Relaxed structures: HfGeO4

Hydrostatic pressure was applied to HfGeO4. The atoms and the lattice relaxed at each pressure.

HfGeO4 (Cmmm), relaxed in MS-B86bl (VASP):
{"group": "Cmmm", "cell": {"a": 6.533, "b": 6.671, "c": 3.058}, "sites": [["Ge", "2a", 0, 0, 0], ["Hf", "2c", 0, 0.5, 0.5], ["O", "4g", 0.2088, 0.5, 0], ["O", "4j", 0, 0.1846, 0.5]]}

HfGeO4 (Cmmm), at 5 GPa, relaxed in r2SCAN (VASP):
{"group": "Cmmm", "cell": {"a": 6.44, "b": 6.572, "c": 3.029}, "sites": [["Ge", "2a", 0, 0, 0], ["Hf", "2c", 0, 0.5, 0.5], ["O", "4g", 0.2104, 0.5, 0], ["O", "4j", 0, 0.1847, 0.5]]}

HfGeO4 (Cmmm), at 5 GPa, relaxed in PBEsol (Quantum ESPRESSO):
{"group": "Cmmm", "cell": {"a": 6.456, "b": 6.586, "c": 3.035}, "sites": [["Ge", "2a", 0, 0, 0], ["Hf", "2c", 0, 0.5, 0.5], ["O", "4g", 0.2102, 0.5, 0], ["O", "4j", 0, 0.1847, 0.5]]}

HfGeO4 (Cmmm), at 5 GPa, relaxed in MS-B86bl (VASP):
{"group": "Cmmm", "cell": {"a": 6.472, "b": 6.609, "c": 3.044}, "sites": [["Ge", "2a", 0, 0, 0], ["Hf", "2c", 0, 0.5, 0.5], ["O", "4g", 0.2098, 0.5, 0], ["O", "4j", 0, 0.1849, 0.5]]}

HfGeO4 (Cmmm), at 10 GPa, relaxed in r2SCAN (VASP):
{"group": "Cmmm", "cell": {"a": 6.398, "b": 6.525, "c": 3.015}, "sites": [["Ge", "2a", 0, 0, 0], ["Hf", "2c", 0, 0.5, 0.5], ["O", "4g", 0.2109, 0.5, 0], ["O", "4j", 0, 0.1848, 0.5]]}

HfGeO4 (Cmmm), at 10 GPa, relaxed in PBEsol (Quantum ESPRESSO):
{"group": "Cmmm", "cell": {"a": 6.412, "b": 6.537, "c": 3.021}, "sites": [["Ge", "2a", 0, 0, 0], ["Hf", "2c", 0, 0.5, 0.5], ["O", "4g", 0.2108, 0.5, 0], ["O", "4j", 0, 0.1848, 0.5]]}

HfGeO4 (Cmmm), at 10 GPa, relaxed in MS-B86bl (VASP):
{"group": "Cmmm", "cell": {"a": 6.42, "b": 6.557, "c": 3.03}, "sites": [["Ge", "2a", 0, 0, 0], ["Hf", "2c", 0, 0.5, 0.5], ["O", "4g", 0.2106, 0.5, 0], ["O", "4j", 0, 0.185, 0.5]]}

HfGeO4 (Cmmm), at 20 GPa, relaxed in r2SCAN (VASP):
{"group": "Cmmm", "cell": {"a": 6.325, "b": 6.444, "c": 2.99}, "sites": [["Ge", "2a", 0, 0, 0], ["Hf", "2c", 0, 0.5, 0.5], ["O", "4g", 0.2117, 0.5, 0], ["O", "4j", 0, 0.185, 0.5]]}

HfGeO4 (Cmmm), at 20 GPa, relaxed in PBEsol (Quantum ESPRESSO):
{"group": "Cmmm", "cell": {"a": 6.335, "b": 6.452, "c": 2.994}, "sites": [["Ge", "2a", 0, 0, 0], ["Hf", "2c", 0, 0.5, 0.5], ["O", "4g", 0.2117, 0.5, 0], ["O", "4j", 0, 0.185, 0.5]]}

HfGeO4 (Cmmm), at 20 GPa, relaxed in MS-B86bl (VASP):
{"group": "Cmmm", "cell": {"a": 6.339, "b": 6.47, "c": 3.002}, "sites": [["Ge", "2a", 0, 0, 0], ["Hf", "2c", 0, 0.5, 0.5], ["O", "4g", 0.2117, 0.5, 0], ["O", "4j", 0, 0.1851, 0.5]]}
